Relaxed structures: PbSiGe6

A uniaxial stress strained PbSiGe6 along [010]. Positive strain is tensile. Indices refer to the conventional cell of the ordered crystal (Amm2). The atoms and the rest of the lattice relaxed, so that the only stress is the imposed one.

PbSiGe6 (Amm2), relaxed in PBE (VASP):
{"group": "Amm2", "cell": {"a": 4.148, "b": 8.331, "c": 11.843}, "sites": [["Ge", "2a", 0, 0, 0.1903], ["Ge", "2b", 0.5, 0, 0.8268], ["Ge", "4d", 0, 0.2369, 0.0565], ["Ge", "4e", 0.5, 0.2464, 0.4361], ["Pb", "2a", 0, 0, 0.6861], ["Si", "2b", 0.5, 0, 0.3117]]}

PbSiGe6 (Amm2), relaxed in PBEsol+D3 (GPAW):
{"group": "Amm2", "cell": {"a": 4.078, "b": 8.19, "c": 11.624}, "sites": [["Ge", "2a", 0, 0, 0.1898], ["Ge", "2b", 0.5, 0, 0.8261], ["Ge", "4d", 0, 0.2375, 0.0568], ["Ge", "4e", 0.5, 0.2466, 0.4363], ["Pb", "2a", 0, 0, 0.6862], ["Si", "2b", 0.5, 0, 0.3118]]}

PbSiGe6 (Amm2), relaxed in PBEsol (SIESTA):
{"group": "Amm2", "cell": {"a": 4.129, "b": 8.283, "c": 11.767}, "sites": [["Ge", "2a", 0, 0, 0.1903], ["Ge", "2b", 0.5, 0, 0.8264], ["Ge", "4d", 0, 0.2373, 0.0566], ["Ge", "4e", 0.5, 0.246, 0.4361], ["Pb", "2a", 0, 0, 0.6864], ["Si", "2b", 0.5, 0, 0.3115]]}

PbSiGe6 (Amm2), -1.6% uniaxial strain along [010], relaxed in PBE (VASP):
{"group": "Amm2", "cell": {"a": 4.155, "b": 8.198, "c": 11.905}, "sites": [["Ge", "2a", 0, 0, 0.1905], ["Ge", "2b", 0.5, 0, 0.8263], ["Ge", "4d", 0, 0.2372, 0.0558], ["Ge", "4e", 0.5, 0.2458, 0.4366], ["Pb", "2a", 0, 0, 0.6875], ["Si", "2b", 0.5, 0, 0.311]]}

PbSiGe6 (Amm2), -1.6% uniaxial strain along [010], relaxed in PBEsol+D3 (GPAW):
{"group": "Amm2", "cell": {"a": 4.084, "b": 8.059, "c": 11.695}, "sites": [["Ge", "2a", 0, 0, 0.1899], ["Ge", "2b", 0.5, 0, 0.8258], ["Ge", "4d", 0, 0.2379, 0.056], ["Ge", "4e", 0.5, 0.2458, 0.4369], ["Pb", "2a", 0, 0, 0.6877], ["Si", "2b", 0.5, 0, 0.3108]]}

PbSiGe6 (Amm2), -1.6% uniaxial strain along [010], relaxed in PBEsol (SIESTA):
{"group": "Amm2", "cell": {"a": 4.134, "b": 8.15, "c": 11.838}, "sites": [["Ge", "2a", 0, 0, 0.1906], ["Ge", "2b", 0.5, 0, 0.8258], ["Ge", "4d", 0, 0.2374, 0.0559], ["Ge", "4e", 0.5, 0.2455, 0.4367], ["Pb", "2a", 0, 0, 0.6875], ["Si", "2b", 0.5, 0, 0.3109]]}

PbSiGe6 (Amm2), -0.8% uniaxial strain along [010], relaxed in PBE (VASP):
{"group": "Amm2", "cell": {"a": 4.152, "b": 8.265, "c": 11.873}, "sites": [["Ge", "2a", 0, 0, 0.1904], ["Ge", "2b", 0.5, 0, 0.8265], ["Ge", "4d", 0, 0.2371, 0.0561], ["Ge", "4e", 0.5, 0.2461, 0.4363], ["Pb", "2a", 0, 0, 0.6869], ["Si", "2b", 0.5, 0, 0.3113]]}

PbSiGe6 (Amm2), -0.8% uniaxial strain along [010], relaxed in PBEsol+D3 (GPAW):
{"group": "Amm2", "cell": {"a": 4.081, "b": 8.124, "c": 11.659}, "sites": [["Ge", "2a", 0, 0, 0.1899], ["Ge", "2b", 0.5, 0, 0.8259], ["Ge", "4d", 0, 0.2377, 0.0564], ["Ge", "4e", 0.5, 0.2462, 0.4366], ["Pb", "2a", 0, 0, 0.6869], ["Si", "2b", 0.5, 0, 0.3113]]}

PbSiGe6 (Amm2), -0.8% uniaxial strain along [010], relaxed in PBEsol (SIESTA):
{"group": "Amm2", "cell": {"a": 4.132, "b": 8.216, "c": 11.802}, "sites": [["Ge", "2a", 0, 0, 0.1908], ["Ge", "2b", 0.5, 0, 0.8257], ["Ge", "4d", 0, 0.2369, 0.0562], ["Ge", "4e", 0.5, 0.2461, 0.4365], ["Pb", "2a", 0, 0, 0.6866], ["Si", "2b", 0.5, 0, 0.3115]]}

PbSiGe6 (Amm2), +0.8% uniaxial strain along [010], relaxed in PBE (VASP):
{"group": "Amm2", "cell": {"a": 4.143, "b": 8.398, "c": 11.813}, "sites": [["Ge", "2a", 0, 0, 0.1902], ["Ge", "2b", 0.5, 0, 0.8271], ["Ge", "4d", 0, 0.2366, 0.0569], ["Ge", "4e", 0.5, 0.2467, 0.4358], ["Pb", "2a", 0, 0, 0.6853], ["Si", "2b", 0.5, 0, 0.3121]]}

PbSiGe6 (Amm2), +0.8% uniaxial strain along [010], relaxed in PBEsol+D3 (GPAW):
{"group": "Amm2", "cell": {"a": 4.075, "b": 8.255, "c": 11.589}, "sites": [["Ge", "2a", 0, 0, 0.1898], ["Ge", "2b", 0.5, 0, 0.8263], ["Ge", "4d", 0, 0.2373, 0.0572], ["Ge", "4e", 0.5, 0.247, 0.436], ["Pb", "2a", 0, 0, 0.6854], ["Si", "2b", 0.5, 0, 0.3122]]}

PbSiGe6 (Amm2), +0.8% uniaxial strain along [010], relaxed in PBEsol (SIESTA):
{"group": "Amm2", "cell": {"a": 4.124, "b": 8.349, "c": 11.734}, "sites": [["Ge", "2a", 0, 0, 0.1904], ["Ge", "2b", 0.5, 0, 0.8265], ["Ge", "4d", 0, 0.2369, 0.057], ["Ge", "4e", 0.5, 0.2466, 0.4358], ["Pb", "2a", 0, 0, 0.6854], ["Si", "2b", 0.5, 0, 0.3121]]}

PbSiGe6 (Amm2), +1.6% uniaxial strain along [010], relaxed in PBE (VASP):
{"group": "Amm2", "cell": {"a": 4.139, "b": 8.465, "c": 11.781}, "sites": [["Ge", "2a", 0, 0, 0.1902], ["Ge", "2b", 0.5, 0, 0.8273], ["Ge", "4d", 0, 0.2364, 0.0572], ["Ge", "4e", 0.5, 0.2471, 0.4355], ["Pb", "2a", 0, 0, 0.6846], ["Si", "2b", 0.5, 0, 0.3124]]}

PbSiGe6 (Amm2), +1.6% uniaxial strain along [010], relaxed in PBEsol+D3 (GPAW):
{"group": "Amm2", "cell": {"a": 4.071, "b": 8.321, "c": 11.552}, "sites": [["Ge", "2a", 0, 0, 0.1897], ["Ge", "2b", 0.5, 0, 0.8265], ["Ge", "4d", 0, 0.2371, 0.0575], ["Ge", "4e", 0.5, 0.2473, 0.4357], ["Pb", "2a", 0, 0, 0.6847], ["Si", "2b", 0.5, 0, 0.3126]]}

PbSiGe6 (Amm2), +1.6% uniaxial strain along [010], relaxed in PBEsol (SIESTA):
{"group": "Amm2", "cell": {"a": 4.118, "b": 8.415, "c": 11.704}, "sites": [["Ge", "2a", 0, 0, 0.1902], ["Ge", "2b", 0.5, 0, 0.8269], ["Ge", "4d", 0, 0.2368, 0.0574], ["Ge", "4e", 0.5, 0.2468, 0.4355], ["Pb", "2a", 0, 0, 0.6847], ["Si", "2b", 0.5, 0, 0.3125]]}

PbSiGe6 (Amm2), +1.6% uniaxial strain along [010], other dimensions held, relaxed in PBE (VASP):
{"group": "Amm2", "cell": {"a": 4.148, "b": 8.465, "c": 11.843}, "sites": [["Ge", "2a", 0, 0, 0.1902], ["Ge", "2b", 0.5, 0, 0.8272], ["Ge", "4d", 0, 0.2365, 0.0571], ["Ge", "4e", 0.5, 0.2471, 0.4356], ["Pb", "2a", 0, 0, 0.6848], ["Si", "2b", 0.5, 0, 0.3123]]}

PbSiGe6 (Amm2), +1.6% uniaxial strain along [010], other dimensions held, relaxed in PBEsol+D3 (GPAW):
{"group": "Amm2", "cell": {"a": 4.078, "b": 8.321, "c": 11.624}, "sites": [["Ge", "2a", 0, 0, 0.1896], ["Ge", "2b", 0.5, 0, 0.8265], ["Ge", "4d", 0, 0.2373, 0.0575], ["Ge", "4e", 0.5, 0.2474, 0.4358], ["Pb", "2a", 0, 0, 0.6849], ["Si", "2b", 0.5, 0, 0.3125]]}

PbSiGe6 (Amm2), +1.6% uniaxial strain along [010], other dimensions held, relaxed in PBEsol (SIESTA):
{"group": "Amm2", "cell": {"a": 4.129, "b": 8.415, "c": 11.767}, "sites": [["Ge", "2a", 0, 0, 0.1898], ["Ge", "2b", 0.5, 0, 0.8272], ["Ge", "4d", 0, 0.2371, 0.0572], ["Ge", "4e", 0.5, 0.2466, 0.4356], ["Pb", "2a", 0, 0, 0.6852], ["Si", "2b", 0.5, 0, 0.3121]]}
